Relaxed structures: Bi2Si3O9

In Bi2Si3O9, one O atom in 18 (next to 2 Si) was replaced by Ge or Br. All runs used one cell of 28 atoms, in which the atoms and the lattice relaxed.

Bi2Si3O9 (P63/m), relaxed in PBEsol:
{"group": "P6_3/m", "cell": {"a": 6.804, "c": 9.594}, "sites": [["Bi", "4f", "1/3", "2/3", 0.0257], ["O", "6h", 0.0545, 0.8057, 0.25], ["O", "12i", 0.0728, 0.6569, 0.6087], ["Si", "6h", 0.0627, 0.7823, 0.75]]}

Ge substituting for O (next to 2 Si) in Bi2Si3O9 (P63/m), 1 in 18, relaxed in PBEsol (doubtful: the cells may differ in a second way, such as a distortion that only some of them made, so their differences needn't come from the stated change):
28
Lattice="6.8668 0.2063 0.1623 -3.2535 5.9001 0.0039 0.2238 0.1284 10.0005" pbc="T T T"
Bi 0.112 3.987 0.069
O 5.511 1.798 1.014
O 2.155 3.624 1.27
O 2.788 0.588 1.409
Ge -1.731 4.03 2.293
Si 5.854 1.444 2.554
Si 2.785 4.336 2.582
O 0.585 1.339 2.72
Si 1.95 0.425 2.803
O 2.11 5.82 2.898
O 5.162 2.567 3.596
O 2.442 3.569 3.998
O 2.754 0.682 4.198
Bi 0.307 4.318 5.014
Bi 3.527 2.31 5.36
O -1.565 3.954 6.103
O 1.203 5.894 6.202
O 1.317 2.687 6.259
O 1.673 0.342 7.405
O 6.119 1.573 7.518
Si 0.844 1.754 7.53
Si -2.052 4.672 7.486
Si 2.062 6.039 7.589
O 3.161 4.825 7.673
O -1.55 3.914 8.819
O 1.263 2.417 8.942
O 1.082 6.099 8.885
Bi 3.789 2.178 10.003

Ge substituting for O (next to 2 Si) in Bi2Si3O9 (P63/m), 1 in 18, relaxed in r2SCAN (doubtful: the cells may differ in a second way, such as a distortion that only some of them made, so their differences needn't come from the stated change):
28
Lattice="6.9054 0.2246 0.1609 -3.2554 5.9081 -0.0297 0.2255 0.0726 9.979" pbc="T T T"
Bi 0.14 4.036 0.045
O 5.526 1.729 1.016
O 2.154 3.623 1.293
O 2.804 0.622 1.405
Ge -1.759 4.028 2.254
Si 5.89 1.428 2.553
Si 2.805 4.337 2.576
O 0.582 1.305 2.695
Si 1.958 0.42 2.779
O 2.159 5.823 2.899
O 5.201 2.57 3.559
O 2.5 3.568 3.992
O 2.758 0.682 4.167
Bi 0.321 4.261 4.989
Bi 3.545 2.283 5.321
O -1.529 3.955 6.086
O 1.31 2.65 6.222
O 1.231 5.811 6.159
O 1.664 0.331 7.402
O 6.151 1.534 7.434
Si 0.82 1.727 7.486
Si -2.032 4.666 7.455
Si 2.105 6.01 7.517
O 3.225 4.825 7.627
O -1.515 3.926 8.779
O 1.138 6.095 8.81
O 1.188 2.408 8.89
Bi 3.857 2.116 9.989

Br substituting for O (next to 2 Si) in Bi2Si3O9 (P63/m), 1 in 18, relaxed in PBEsol:
28
Lattice="7.0145 0.0862 0 -3.4325 6.072 0 0 0 9.6523" pbc="T T T"
Bi 0.103 4.048 0.067
O 2.736 0.677 1.046
O 5.386 2.104 1.028
O 2.388 3.578 1.022
Si 1.922 0.736 2.413
Si 5.873 1.42 2.413
O 0.507 1.506 2.413
Si 2.555 4.359 2.413
Br -2.12 4.556 2.413
O 2.068 5.893 2.413
O 2.736 0.677 3.781
O 5.386 2.104 3.798
O 2.388 3.578 3.804
Bi 0.103 4.048 4.759
Bi 3.633 2.123 5.128
O 1.013 2.458 5.908
O -1.837 3.96 5.893
O 0.943 5.76 5.885
O 1.481 0.231 7.239
O 6.023 1.249 7.239
Si 0.599 1.619 7.239
Si -2.35 4.711 7.239
O 3.013 4.679 7.239
Si 1.847 5.839 7.239
O 1.013 2.458 8.57
O -1.837 3.96 8.586
O 0.943 5.76 8.593
Bi 3.633 2.123 9.35

Br substituting for O (next to 2 Si) in Bi2Si3O9 (P63/m), 1 in 18, relaxed in r2SCAN:
28
Lattice="7.0678 0.059 0 -3.4829 6.1375 0 0 0 9.6297" pbc="T T T"
Bi 0.102 4.056 0.049
O 2.718 0.752 1.05
O 5.393 2.071 1.032
O 2.382 3.636 1.034
Si 1.905 0.792 2.407
Si 5.895 1.399 2.407
O 0.473 1.518 2.407
Si 2.57 4.419 2.407
Br -2.172 4.657 2.407
O 2.067 5.938 2.407
O 2.718 0.752 3.765
O 5.393 2.071 3.783
O 2.382 3.636 3.781
Bi 0.102 4.056 4.766
Bi 3.652 2.172 5.1
O 0.958 2.46 5.902
O -1.815 4.037 5.891
O 0.971 5.69 5.882
O 1.482 0.24 7.222
O 6.074 1.158 7.222
Si 0.573 1.603 7.222
O 3.076 4.69 7.222
Si -2.349 4.782 7.222
Si 1.872 5.808 7.222
O 0.958 2.46 8.542
O -1.815 4.037 8.554
O 0.971 5.69 8.562
Bi 3.652 2.172 9.345

Br substituting for O (next to 2 Si) in Bi2Si3O9 (P63/m), 1 in 18, relaxed in HSE06:
28
Lattice="7.084 0.0475 0 -3.5014 6.1872 0 0 0 9.7604" pbc="T T T"
O 2.702 0.795 1.085
O 5.379 2.068 1.073
O 2.376 3.682 1.069
Si 1.888 0.802 2.44
Si 5.895 1.396 2.44
O 0.453 1.518 2.44
Si 2.562 4.465 2.44
Br -2.177 4.716 2.44
O 2.062 5.982 2.44
O 2.702 0.795 3.795
O 5.379 2.068 3.807
O 2.376 3.682 3.811
Bi 0.104 4.072 4.894
Bi 3.651 2.206 5.095
O 0.939 2.463 6.002
O -1.798 4.087 5.991
O 0.983 5.675 5.987
O 1.488 0.239 7.32
O 6.096 1.121 7.32
Si 0.572 1.595 7.32
O 3.102 4.714 7.32
Si -2.344 4.827 7.32
Si 1.886 5.819 7.32
O 0.939 2.463 8.639
O -1.798 4.087 8.65
O 0.983 5.675 8.654
Bi 3.651 2.206 9.546
Bi 0.104 4.072 9.747
